Relaxed structures: SiC

Shear strain was applied to SiC between [11-20] and [1-100]. The strain is the decrease of the right angle between them, in hundredths of a radian. Only the atoms relaxed in the strained cells.

SiC (P63mc), +2.25% shear strain between [11-20] and [1-100], relaxed in r2SCAN (our DFT code):
{"group": "P2_1", "cell": {"a": 3.045, "b": 5.048, "c": 3.076, "beta": 119.03}, "sites": [["C", "2a", 0.3332, 0.6196, 0.6698], ["Si", "2a", 0.3333, 0.9954, 0.6669]]}

SiC (P63mc), +2.25% shear strain between [11-20] and [1-100], relaxed in PBEsol (our DFT code):
{"group": "P2_1", "cell": {"a": 3.046, "b": 5.048, "c": 3.076, "beta": 119.03}, "sites": [["C", "2a", 0.3332, 0.6196, 0.67], ["Si", "2a", 0.3333, 0.9954, 0.667]]}

SiC (P63mc), +2.25% shear strain between [11-20] and [1-100], relaxed in mBEEF (VASP):
{"group": "P2_1", "cell": {"a": 3.037, "b": 5.033, "c": 3.067, "beta": 119.03}, "sites": [["C", "2a", 0.3332, 0.6195, 0.6699], ["Si", "2a", 0.3333, 0.9955, 0.6668]]}

SiC (P63mc), +2.25% shear strain between [11-20] and [1-100], relaxed in PBEsol+D3(BJ) (SIESTA):
{"group": "P2_1", "cell": {"a": 3.041, "b": 5.039, "c": 3.072, "beta": 119.03}, "sites": [["C", "2a", 0.3332, 0.6197, 0.6702], ["Si", "2a", 0.3333, 0.9953, 0.667]]}

SiC (P63mc), +4.5% shear strain between [11-20] and [1-100], relaxed in r2SCAN (our DFT code):
{"group": "P2_1", "cell": {"a": 3.016, "b": 5.048, "c": 3.076, "beta": 118.05}, "sites": [["C", "2a", 0.3328, 0.6196, 0.6727], ["Si", "2a", 0.3333, 0.9954, 0.6672]]}

SiC (P63mc), +4.5% shear strain between [11-20] and [1-100], relaxed in PBEsol (our DFT code):
{"group": "P2_1", "cell": {"a": 3.016, "b": 5.048, "c": 3.077, "beta": 118.05}, "sites": [["C", "2a", 0.3328, 0.6196, 0.6731], ["Si", "2a", "1/3", 0.9954, 0.6674]]}

SiC (P63mc), +4.5% shear strain between [11-20] and [1-100], relaxed in mBEEF (VASP):
{"group": "P2_1", "cell": {"a": 3.007, "b": 5.033, "c": 3.067, "beta": 118.05}, "sites": [["C", "2a", 0.3328, 0.6195, 0.6729], ["Si", "2a", 0.3333, 0.9955, 0.667]]}

SiC (P63mc), +4.5% shear strain between [11-20] and [1-100], relaxed in PBEsol+D3(BJ) (SIESTA):
{"group": "P2_1", "cell": {"a": 3.012, "b": 5.039, "c": 3.072, "beta": 118.05}, "sites": [["C", "2a", 0.3327, 0.6197, 0.6736], ["Si", "2a", 0.3334, 0.9953, 0.6673]]}

SiC (P63mc), +6.75% shear strain between [11-20] and [1-100], relaxed in r2SCAN (our DFT code):
{"group": "P2_1", "cell": {"a": 2.986, "b": 5.048, "c": 3.077, "beta": 117.07}, "sites": [["C", "2a", 0.3322, 0.6197, 0.6756], ["Si", "2a", 0.3333, 0.9953, 0.6674]]}

SiC (P63mc), +6.75% shear strain between [11-20] and [1-100], relaxed in PBEsol (our DFT code):
{"group": "P2_1", "cell": {"a": 2.986, "b": 5.048, "c": 3.078, "beta": 117.07}, "sites": [["C", "2a", 0.3321, 0.6197, 0.6762], ["Si", "2a", 0.3333, 0.9953, 0.6677]]}

SiC (P63mc), +6.75% shear strain between [11-20] and [1-100], relaxed in mBEEF (VASP):
{"group": "P2_1", "cell": {"a": 2.977, "b": 5.033, "c": 3.068, "beta": 117.07}, "sites": [["C", "2a", 0.3322, 0.6196, 0.6759], ["Si", "2a", 0.3333, 0.9954, 0.6671]]}

SiC (P63mc), +6.75% shear strain between [11-20] and [1-100], relaxed in PBEsol+D3(BJ) (SIESTA):
{"group": "P2_1", "cell": {"a": 2.982, "b": 5.039, "c": 3.073, "beta": 117.07}, "sites": [["C", "2a", 0.332, 0.6197, 0.6769], ["Si", "2a", 0.3334, 0.9953, 0.6677]]}
